Relaxed structures: PtNi2

The amount of Al in PtNi2 was varied, by putting it in place of one Ni atom in cells of 27, 12 and 6 atoms. In each cell the atoms and the lattice relaxed.

Al substituting for Ni in PtNi2 (P-3m1), 5.56% Al, spin-polarized, relaxed in PBEsol (VASP):
{"group": "R3m", "cell": {"a": 7.888, "c": 18.552}, "sites": [["Al", "3a", 0, 0, 0.1699], ["Ni", "3a", 0, 0, 0.5044], ["Ni", "3a", 0, 0, 0.8383], ["Ni", "9b", 0.2214, 0.1107, 0.9401], ["Ni", "9b", 0.2216, 0.1108, 0.273], ["Ni", "9b", 0.2222, 0.4443, 0.273], ["Ni", "18c", 0.0024, 0.3336, 0.5048], ["Pt", "9b", 0.1101, 0.5551, 0.7228], ["Pt", "9b", 0.111, 0.2221, 0.7223], ["Pt", "9b", 0.1111, 0.2221, 0.3885]]}

Al substituting for Ni in PtNi2 (P-3m1), 12.5% Al, spin-polarized, relaxed in PBEsol (VASP):
{"group": "P3m1", "cell": {"a": 5.275, "c": 6.186}, "sites": [["Al", "1a", 0, 0, 0.8443], ["Ni", "1c", "2/3", "1/3", 0.1486], ["Ni", "3d", 0.1679, 0.3359, 0.1546], ["Ni", "3d", 0.5001, 0.0003, 0.8474], ["Pt", "1b", "1/3", "2/3", 0.5032], ["Pt", "3d", 0.3345, 0.1673, 0.4993]]}

Al substituting for Ni in PtNi2 (P-3m1), 25% Al, spin-polarized, relaxed in PBEsol (VASP):
6
Lattice="2.6945 0 0 -1.3473 2.3335 0 0 0 12.1432" pbc="T T T"
Ni 1.347 0.778 0.905
Pt 0 0 3.066
Al 0 1.556 5.145
Ni 1.347 0.778 6.98
Pt 0 0 9.119
Ni 0 1.556 11.215
